Crystal record: TiHf2Nb3C3 (R3)

TiHf2Nb3C3 was modelled from TiTa2Nb3C3 (R3; itself made from Nb2C by substitution) by replacing Ta by Hf.

How was it computed?
Structure relaxed by r2SCAN in a DFT program. Relaxed separately: the hybrid HSE06, PBEsol and the machine-learned potential MACE-MPA-0.

Computing times, on virtual CPUs of a shared AMD EPYC server
Method | k-points | One run
r2SCAN | 7×7×7 | 58 s on 1 CPU
PBEsol | 7×7×7 | 59 s on 1 CPU
r2SCAN+SOC | 7×7×7 | 86 s on 2 CPUs
HSE06 | 7×7×7 | 65 s on 8 CPUs
HSE12 | 7×7×7 | 80 s on 8 CPUs
MACE-MPA-0 | n/a | under 1 s on 1 CPU
One run is the wall time to compute the 9-atom cell from scratch, at fixed geometry with those k-points, plus any analysis of its bands, orbitals and charges, which differs between methods.

The formation energy's elemental references include diamond-cubic C. HSE06 tends to make a metal's bands too wide and its moments too large, so a GGA is often nearer to measurement. The density of states is a broadened average over interpolated bands, and can be 20% or more from the value at the Fermi level itself.

Where are the atoms?
data_TiHf2Nb3C3
_symmetry_space_group_name_H-M 'R3'
_symmetry_Int_Tables_number 146
_cell_length_a 5.462
_cell_length_b 5.462
_cell_length_c 15.241
_cell_angle_alpha 90
_cell_angle_beta 90
_cell_angle_gamma 120
loop_
_atom_site_label
_atom_site_fract_x
_atom_site_fract_y
_atom_site_fract_z
C1 0.3382 0.0063 0.001
Ti1 0 0 0.5891
Nb1 0.3319 0.3358 0.0821
Hf1 0 0 0.2476
Hf2 0 0 0.9139

What does the calculation predict?
Property | r2SCAN | HSE06 | PBEsol | MACE-MPA-0
Formation energy (eV/atom) | −0.667 | −0.662 | −0.595 | −0.608
Volume per atom (Å³) | 14.58 | 14.47 | 14.24 | 14.74
Density of states at E_F (states/eV per atom) | 0.96 | 0.80 | 0.97 | n/a
Highest phonon at Γ (cm⁻¹) | n/a | n/a | 626 | 562

It has no band gap in r2SCAN, and the states at the Fermi level are mainly Nb d and Hf d. It has none in HSE06 or HSE12 either.

What is known of its stability?
At 0 K, PBEsol finds it unstable against strain.